Relaxed structures: AuAg2Sn

In AuAg2Sn, every Ag atom was replaced by Cu, Pd or In. Each began in the structure of AuAg2Sn, and the atoms and the lattice relaxed within its symmetry.

AuAg2Sn (I-4m2), relaxed in LDA (VASP):
{"group": "I-4m2", "cell": {"a": 4.2, "c": 8.033}, "sites": [["Ag", "2a", 0, 0, 0], ["Ag", "2d", 0, 0.5, 0.75], ["Au", "2b", 0, 0, 0.5], ["Sn", "2c", 0, 0.5, 0.25]]}

AuCu2Sn (I-4m2), relaxed in PBEsol (our DFT code):
{"group": "I-4m2", "cell": {"a": 3.943, "c": 7.934}, "sites": [["Au", "2b", 0, 0, 0.5], ["Cu", "2a", 0, 0, 0], ["Cu", "2d", 0, 0.5, 0.75], ["Sn", "2c", 0, 0.5, 0.25]]}

AuCu2Sn (I-4m2), relaxed in LDA (VASP):
{"group": "I-4m2", "cell": {"a": 3.908, "c": 7.858}, "sites": [["Au", "2b", 0, 0, 0.5], ["Cu", "2a", 0, 0, 0], ["Cu", "2d", 0, 0.5, 0.75], ["Sn", "2c", 0, 0.5, 0.25]]}

AuPd2Sn (I-4m2), relaxed in PBEsol (our DFT code):
{"group": "I-4m2", "cell": {"a": 3.953, "c": 8.44}, "sites": [["Au", "2b", 0, 0, 0.5], ["Pd", "2a", 0, 0, 0], ["Pd", "2d", 0, 0.5, 0.75], ["Sn", "2c", 0, 0.5, 0.25]]}

AuPd2Sn (I-4m2), relaxed in LDA (VASP):
{"group": "I-4m2", "cell": {"a": 3.925, "c": 8.374}, "sites": [["Au", "2b", 0, 0, 0.5], ["Pd", "2a", 0, 0, 0], ["Pd", "2d", 0, 0.5, 0.75], ["Sn", "2c", 0, 0.5, 0.25]]}

AuIn2Sn (I-4m2), unstable to distortion according to a learned potential, relaxed in PBEsol (our DFT code):
{"group": "I-4m2", "cell": {"a": 4.536, "c": 8.886}, "sites": [["Au", "2b", 0, 0, 0.5], ["In", "2a", 0, 0, 0], ["In", "2d", 0, 0.5, 0.75], ["Sn", "2c", 0, 0.5, 0.25]]}

AuIn2Sn (I-4m2), unstable to distortion according to a learned potential, relaxed in LDA (VASP):
{"group": "I-4m2", "cell": {"a": 4.489, "c": 8.8}, "sites": [["Au", "2b", 0, 0, 0.5], ["In", "2a", 0, 0, 0], ["In", "2d", 0, 0.5, 0.75], ["Sn", "2c", 0, 0.5, 0.25]]}

AuPd2Sn (I-4m2), held on the lattice of AuAg2Sn, relaxed in r2SCAN (our DFT code):
{"group": "I-4m2", "cell": {"a": 4.371, "c": 7.93}, "sites": [["Au", "2b", 0, 0, 0.5], ["Pd", "2a", 0, 0, 0], ["Pd", "2d", 0, 0.5, 0.75], ["Sn", "2c", 0, 0.5, 0.25]]}

AuPd2Sn (I-4m2), held on the lattice of AuAg2Sn, relaxed in PBEsol (our DFT code):
{"group": "I-4m2", "cell": {"a": 4.27, "c": 8.021}, "sites": [["Au", "2b", 0, 0, 0.5], ["Pd", "2a", 0, 0, 0], ["Pd", "2d", 0, 0.5, 0.75], ["Sn", "2c", 0, 0.5, 0.25]]}

AuPd2Sn (I-4m2), held on the lattice of AuAg2Sn, relaxed in LDA (VASP):
{"group": "I-4m2", "cell": {"a": 4.2, "c": 8.033}, "sites": [["Au", "2b", 0, 0, 0.5], ["Pd", "2a", 0, 0, 0], ["Pd", "2d", 0, 0.5, 0.75], ["Sn", "2c", 0, 0.5, 0.25]]}
